Relaxed structures: NpAs

In NpAs, one As atom in 16 was replaced by P, Ge or Sb. All runs used one cell of 32 atoms, in which the atoms and the lattice relaxed.

P substituting for As in NpAs (Fm-3m), 1 in 16, spin-polarized, relaxed in PBEsol:
{"group": "Im-3m", "cell": {"a": 11.419}, "sites": [["As", "6b", 0, 0, 0.5], ["As", "24h", 0, 0.2501, 0.2501], ["Np", "8c", 0.25, 0.25, 0.25], ["Np", "12d", 0, 0.25, 0.5], ["Np", "12e", 0, 0, 0.2459], ["P", "2a", 0, 0, 0]]}

Ge substituting for As in NpAs (Fm-3m), 1 in 16, spin-polarized, relaxed in PBEsol:
{"group": "Im-3m", "cell": {"a": 11.439}, "sites": [["As", "6b", 0, 0, 0.5], ["As", "24h", 0, 0.2502, 0.2502], ["Ge", "2a", 0, 0, 0], ["Np", "8c", 0.25, 0.25, 0.25], ["Np", "12d", 0, 0.25, 0.5], ["Np", "12e", 0, 0, 0.2506]]}

Ge substituting for As in NpAs (Fm-3m), 1 in 16, spin-polarized, relaxed in r2SCAN:
{"group": "Im-3m", "cell": {"a": 11.866}, "sites": [["As", "6b", 0, 0, 0.5], ["As", "24h", 0, 0.2484, 0.2484], ["Ge", "2a", 0, 0, 0], ["Np", "8c", 0.25, 0.25, 0.25], ["Np", "12d", 0, 0.25, 0.5], ["Np", "12e", 0, 0, 0.2489]]}

Sb substituting for As in NpAs (Fm-3m), 1 in 16, spin-polarized, relaxed in PBEsol:
{"group": "Im-3m", "cell": {"a": 11.492}, "sites": [["As", "6b", 0, 0, 0.5], ["As", "24h", 0, 0.25, 0.25], ["Np", "8c", 0.25, 0.25, 0.25], ["Np", "12d", 0, 0.25, 0.5], ["Np", "12e", 0, 0, 0.2577], ["Sb", "2a", 0, 0, 0]]}

Sb substituting for As in NpAs (Fm-3m), 1 in 16, spin-polarized, relaxed in r2SCAN:
{"group": "Im-3m", "cell": {"a": 11.892}, "sites": [["As", "6b", 0, 0, 0.5], ["As", "24h", 0, 0.2479, 0.2479], ["Np", "8c", 0.25, 0.25, 0.25], ["Np", "12d", 0, 0.25, 0.5], ["Np", "12e", 0, 0, 0.2568], ["Sb", "2a", 0, 0, 0]]}
